Relaxed structures: InP

Biaxial strain was applied to InP in the (001) plane. Positive strain is tensile. The atoms and the rest of the lattice relaxed, so that the only stress is the imposed one.

InP (F-43m), -2% biaxial strain in the (001) plane, relaxed in PBE (VASP):
{"group": "I-4m2", "cell": {"a": 4.129, "c": 6.082}, "sites": [["In", "2a", 0, 0, 0], ["P", "2d", 0, 0.5, 0.75]]}
